Relaxed structures: PtAg

Films of PtAg with (10-10) faces were cut to different thicknesses. Each has the bulk's composition, and bare surfaces. Indices refer to the conventional cell of the ordered crystal (R-3m). On the cubic axes of the simpler crystal in which Ag and Pt aren't told apart, (10-10) is of the type {211}. The in-plane lattice was held at the bulk's, and all atoms relaxed.

The (10-10) surface of PtAg (R-3m), 4.1 Å film, relaxed in PBE (VASP):
10
Lattice="14.3066 0 0 0 2.8182 0 0 0 16.2538" pbc="T T F"
Ag 2.013 0 6.825
Pt 4.424 1.409 6.868
Ag 11.819 1.409 6.894
Pt 9.41 0 7.222
Pt 0 1.409 8.127
Ag 7.153 1.409 8.127
Pt 4.896 0 9.032
Ag 12.293 0 9.429
Ag 2.488 1.409 9.36
Pt 9.882 1.409 9.386

The (10-10) surface of PtAg (R-3m), 4.9 Å film, relaxed in PBE (VASP):
12
Lattice="14.3066 0 0 0 2.8182 0 0 0 17.0672" pbc="T T F"
Pt 4.179 1.409 6.448
Ag 6.923 1.409 7.041
Ag 1.903 0 7.206
Pt 9.305 0 7.426
Ag 11.733 1.409 7.355
Pt 14.198 1.409 8.505
Pt 4.878 0 8.562
Pt 9.771 1.409 9.642
Ag 7.343 0 9.712
Ag 2.866 1.409 9.861
Ag 12.152 0 10.026
Pt 0.59 0 10.619

The (10-10) surface of PtAg (R-3m), 5.7 Å film, relaxed in PBE (VASP):
14
Lattice="14.3066 0 0 0 2.8182 0 0 0 17.8806" pbc="T T F"
Ag 11.857 1.409 6.465
Pt 4.552 1.409 6.724
Ag 2.178 0 7.207
Pt 9.56 0 7.446
Ag 7.153 1.409 7.928
Pt 14.259 1.409 8.114
Pt 4.769 0 8.94
Ag 11.922 0 8.94
Pt 9.585 1.409 9.767
Ag 2.384 1.409 9.952
Pt 14.284 0 10.434
Ag 7.36 0 10.674
Pt 4.986 1.409 11.157
Ag 11.988 1.409 11.415

The (10-10) surface of PtAg (R-3m), 6.5 Å film, relaxed in PBE (VASP):
16
Lattice="14.3066 0 0 0 2.8182 0 0 0 18.6941" pbc="T T F"
Ag 1.796 0 6.83
Ag 11.735 1.409 6.761
Pt 4.226 1.409 7.062
Pt 9.342 0 7.202
Ag 6.98 1.409 7.817
Pt 14.095 1.409 8.203
Pt 4.915 0 9.222
Ag 11.875 0 9.313
Ag 2.432 1.409 9.381
Pt 9.391 1.409 9.472
Pt 0.211 0 10.491
Ag 7.326 0 10.877
Pt 4.965 1.409 11.492
Pt 10.081 0 11.632
Ag 2.571 0 11.933
Ag 12.511 1.409 11.864
